Relaxed structures: HfW3N2

In HfW3N2, every W atom was replaced by Ti, Cr, Nb or Mo. Each began in the structure of HfW3N2, and the atoms and the lattice relaxed within its symmetry.

HfW3N2 (P4mm), relaxed in PBEsol:
{"group": "P4mm", "cell": {"a": 3.094, "c": 7.767}, "sites": [["Hf", "1a", 0, 0, 0.8383], ["N", "1a", 0, 0, 0.1296], ["N", "1b", 0.5, 0.5, 0.8814], ["W", "1a", 0, 0, 0.3959], ["W", "1b", 0.5, 0.5, 0.1615], ["W", "1b", 0.5, 0.5, 0.5932]]}

HfW3N2 (P4mm), relaxed in HSE06:
{"group": "P4mm", "cell": {"a": 3.096, "c": 7.806}, "sites": [["Hf", "1a", 0, 0, 0.8374], ["N", "1a", 0, 0, 0.1299], ["N", "1b", 0.5, 0.5, 0.8828], ["W", "1a", 0, 0, 0.3947], ["W", "1b", 0.5, 0.5, 0.1635], ["W", "1b", 0.5, 0.5, 0.5917]]}

HfTi3N2 (P4mm), relaxed in r2SCAN:
{"group": "P4mm", "cell": {"a": 3.125, "c": 7.999}, "sites": [["Hf", "1a", 0, 0, 0.8713], ["N", "1a", 0, 0, 0.141], ["N", "1b", 0.5, 0.5, 0.865], ["Ti", "1a", 0, 0, 0.3924], ["Ti", "1b", 0.5, 0.5, 0.1308], ["Ti", "1b", 0.5, 0.5, 0.5996]]}

HfTi3N2 (P4mm), relaxed in PBEsol:
{"group": "P4mm", "cell": {"a": 3.1, "c": 7.981}, "sites": [["Hf", "1a", 0, 0, 0.8719], ["N", "1a", 0, 0, 0.1417], ["N", "1b", 0.5, 0.5, 0.8644], ["Ti", "1a", 0, 0, 0.3924], ["Ti", "1b", 0.5, 0.5, 0.1291], ["Ti", "1b", 0.5, 0.5, 0.6005]]}

HfTi3N2 (P4mm), relaxed in HSE06:
{"group": "P4mm", "cell": {"a": 3.115, "c": 7.978}, "sites": [["Hf", "1a", 0, 0, 0.8728], ["N", "1a", 0, 0, 0.1432], ["N", "1b", 0.5, 0.5, 0.8627], ["Ti", "1a", 0, 0, 0.3926], ["Ti", "1b", 0.5, 0.5, 0.1293], ["Ti", "1b", 0.5, 0.5, 0.5995]]}

HfCr3N2 (P4mm), spin-polarized, relaxed in PBEsol (doubtful):
{"group": "P4mm", "cell": {"a": 3.024, "c": 7.071}, "sites": [["Cr", "1a", 0, 0, 0.4124], ["Cr", "1b", 0.5, 0.5, 0.1602], ["Cr", "1b", 0.5, 0.5, 0.5695], ["Hf", "1a", 0, 0, 0.8444], ["N", "1a", 0, 0, 0.1515], ["N", "1b", 0.5, 0.5, 0.8621]]}

HfNb3N2 (P4mm), relaxed in PBEsol:
{"group": "P4mm", "cell": {"a": 3.207, "c": 7.833}, "sites": [["Hf", "1a", 0, 0, 0.862], ["N", "1a", 0, 0, 0.1339], ["N", "1b", 0.5, 0.5, 0.8659], ["Nb", "1a", 0, 0, 0.4014], ["Nb", "1b", 0.5, 0.5, 0.1458], ["Nb", "1b", 0.5, 0.5, 0.591]]}

HfNb3N2 (P4mm), relaxed in HSE06:
{"group": "P4mm", "cell": {"a": 3.234, "c": 7.804}, "sites": [["Hf", "1a", 0, 0, 0.8633], ["N", "1a", 0, 0, 0.1349], ["N", "1b", 0.5, 0.5, 0.864], ["Nb", "1a", 0, 0, 0.4015], ["Nb", "1b", 0.5, 0.5, 0.147], ["Nb", "1b", 0.5, 0.5, 0.5893]]}

HfMo3N2 (P4mm), unstable to distortion according to a learned potential, relaxed in PBEsol:
{"group": "P4mm", "cell": {"a": 3.092, "c": 7.711}, "sites": [["Hf", "1a", 0, 0, 0.8408], ["Mo", "1a", 0, 0, 0.3982], ["Mo", "1b", 0.5, 0.5, 0.16], ["Mo", "1b", 0.5, 0.5, 0.5899], ["N", "1a", 0, 0, 0.1336], ["N", "1b", 0.5, 0.5, 0.8775]]}

HfMo3N2 (P4mm), unstable to distortion according to a learned potential, relaxed in HSE06:
{"group": "P4mm", "cell": {"a": 3.092, "c": 7.749}, "sites": [["Hf", "1a", 0, 0, 0.839], ["Mo", "1a", 0, 0, 0.397], ["Mo", "1b", 0.5, 0.5, 0.163], ["Mo", "1b", 0.5, 0.5, 0.5879], ["N", "1a", 0, 0, 0.1341], ["N", "1b", 0.5, 0.5, 0.8789]]}

HfNb3N2 (P4mm), held on the lattice of HfW3N2, relaxed in r2SCAN:
{"group": "P4mm", "cell": {"a": 3.105, "c": 7.822}, "sites": [["Hf", "1a", 0, 0, 0.8495], ["N", "1a", 0, 0, 0.1266], ["N", "1b", 0.5, 0.5, 0.8752], ["Nb", "1a", 0, 0, 0.401], ["Nb", "1b", 0.5, 0.5, 0.1568], ["Nb", "1b", 0.5, 0.5, 0.591]]}

HfNb3N2 (P4mm), held on the lattice of HfW3N2, relaxed in PBEsol:
{"group": "P4mm", "cell": {"a": 3.094, "c": 7.767}, "sites": [["Hf", "1a", 0, 0, 0.852], ["N", "1a", 0, 0, 0.1284], ["N", "1b", 0.5, 0.5, 0.8734], ["Nb", "1a", 0, 0, 0.4011], ["Nb", "1b", 0.5, 0.5, 0.1532], ["Nb", "1b", 0.5, 0.5, 0.5919]]}

HfNb3N2 (P4mm), held on the lattice of HfW3N2, relaxed in HSE06:
{"group": "P4mm", "cell": {"a": 3.096, "c": 7.806}, "sites": [["Hf", "1a", 0, 0, 0.8514], ["N", "1a", 0, 0, 0.1279], ["N", "1b", 0.5, 0.5, 0.8739], ["Nb", "1a", 0, 0, 0.4005], ["Nb", "1b", 0.5, 0.5, 0.1562], ["Nb", "1b", 0.5, 0.5, 0.5901]]}
